Relaxed structures: SiC

In SiC, one C atom in 20 (site 3 of 5) was replaced by B or N. All runs used one cell of 40 atoms, in which the atoms and the lattice relaxed.

B substituting for C (site 3 of 5) in SiC (P3m1), 1 in 20, relaxed in PBE (GPAW):
{"group": "P3m1", "cell": {"a": 6.213, "c": 12.771}, "sites": [["B", "1a", 0, 0, 0.8526], ["C", "1a", 0, 0, 0.2505], ["C", "1b", "1/3", "2/3", 0.05], ["C", "1b", "1/3", "2/3", 0.4488], ["C", "1c", "2/3", "1/3", 0.65], ["C", "3d", 0.0004, 0.5002, 0.2509], ["C", "3d", 0.1681, 0.3362, 0.6476], ["C", "3d", 0.3336, 0.1668, 0.4502], ["C", "3d", 0.3361, 0.168, 0.0523], ["C", "3d", 0.5004, 0.0009, 0.8503], ["Si", "1a", 0, 0, 0.0044], ["Si", "1a", 0, 0, 0.4002], ["Si", "1b", "1/3", "2/3", 0.2004], ["Si", "1b", "1/3", "2/3", 0.5967], ["Si", "1c", "2/3", "1/3", 0.7994], ["Si", "3d", 0, 0.5, 0.3999], ["Si", "3d", 0.1698, 0.3395, 0.7965], ["Si", "3d", 0.3337, 0.1668, 0.5994], ["Si", "3d", 0.3347, 0.1673, 0.2011], ["Si", "3d", 0.5002, 0.0004, 0.0007]]}

N substituting for C (site 3 of 5) in SiC (P3m1), 1 in 20, spin-polarized, relaxed in PBE (GPAW):
{"group": "P3m1", "cell": {"a": 6.193, "c": 12.647}, "sites": [["C", "1a", 0, 0, 0.25], ["C", "1b", "1/3", "2/3", 0.0492], ["C", "1b", "1/3", "2/3", 0.4513], ["C", "1c", "2/3", "1/3", 0.6501], ["C", "3d", 0.1655, 0.331, 0.6508], ["C", "3d", 0.3321, 0.166, 0.0482], ["C", "3d", 0.3334, 0.1667, 0.4504], ["C", "3d", 0.5, 0, 0.2495], ["C", "3d", 0.5007, 0.0014, 0.8503], ["N", "1a", 0, 0, 0.8499], ["Si", "1a", 0, 0, 0.0006], ["Si", "1a", 0, 0, 0.4011], ["Si", "1b", "1/3", "2/3", 0.1998], ["Si", "1b", "1/3", "2/3", 0.6025], ["Si", "1c", "2/3", "1/3", 0.7996], ["Si", "3d", 0, 0.5, 0.9997], ["Si", "3d", 0.0001, 0.5, 0.4009], ["Si", "3d", 0.1708, 0.3415, 0.7986], ["Si", "3d", 0.3326, 0.1663, 0.2], ["Si", "3d", 0.3334, 0.1667, 0.6003]]}
